Crystal record: Tl2MnBrCl5 (I4mm)

This crystal was derived from Tl2MnBr6 (Fm-3m) by replacing 83.3% of the Br by Cl in an ordered pattern.

How was it computed?
We optimised the atoms and lattice with plane-wave PBEsol in VASP, keeping the symmetry. We then ran G0W0@r2SCAN (VASP) on the result. For comparison we relaxed it with the machine-learned potential PET-OMat-S.

Computing times, on virtual CPUs of a shared Intel Xeon server
Method | k-points | One run
PBEsol (VASP) | 4×4×4 | not given
r2SCAN (GPAW) | 4×4×4 | 8.2 min on 8 CPUs
HSE06 (VASP) | 3×3×3 | not given
G0W0@r2SCAN (VASP) | 2×2×2 | not given
evGW@r2SCAN (VASP) | 2×2×2 | not given
PET-OMat-S | n/a | under 1 s on 1 CPU
PBEsol+DMFT (w2dynamics) | 6×6×6 | not given
One run is the wall time to compute the 9-atom cell from scratch, at fixed geometry with those k-points, plus any analysis of its bands, orbitals and charges, which differs between methods. DMFT's k-points and times are for primitive cells, which can have fewer atoms, and one run covers its bands and all the iterations of its loop.

The G0W0@r2SCAN gap is rough, as its basis and k-mesh aren't fully converged. Spin-orbit coupling is left out of the properties listed below, though the crystal holds Tl. The formation energy's elemental references include the Br2 molecule and antiferromagnetic fcc Mn. The spins were started parallel, and another order may lie lower.

Where are the atoms?
The crystal is tetragonal (I4mm). Its primitive cell in POSCAR format:
Tl2MnBrCl5
1.0
0 4.8091 4.8553
4.8091 0 4.8553
4.8091 4.8091 0
Mn Cl Br Tl
1 5 1 2
Direct
0.9961 0.9961 0.0039
0.765 0.2324 0.235
0.2324 0.765 0.7676
0.2324 0.765 0.235
0.765 0.2324 0.7676
0.7636 0.7636 0.2364
0.2455 0.2455 0.7545
0.25 0.25 0.25
0.75 0.75 0.75

What is known of its stability?
At 0 K, PBEsol finds no imaginary vibration at the zone centre, though PET-OMat-S finds a vibration that is very soft or unstable.

What does the calculation predict?
Property | Method and value
Band gap (eV) | PBEsol gives 0.84, G0W0@r2SCAN gives 2.56
Formation energy (eV/atom) | PBEsol gives −0.982, PET-OMat-S gives −1.138
Spin moment per atom (μB) | PBEsol gives 0.33
Volume per atom (Å³) | PBEsol gives 24.95, PET-OMat-S gives 28.25

In PBEsol the valence edge is mainly Br p and Cl p; the conduction edge is mainly Mn d. evGW@r2SCAN tends to overestimate gaps. The self-consistent evGW@r2SCAN in the program VASP gives a band gap of 3.21 eV. Dynamical mean-field theory (PBEsol+DMFT in w2dynamics; U = 6.8 eV and J = 0.76 eV on Mn d; a static U of 3 eV on Br p and 4 eV on Cl p) describes the paramagnet at 600 K. Such results depend on U and J, and a gap is typically 0.6 eV off. The paramagnet is an insulator, whose states are 13% Mn d just below the gap and 46% just above. It has a gap of about 1.3 eV and unscreened d moments of up to 3.2 μB.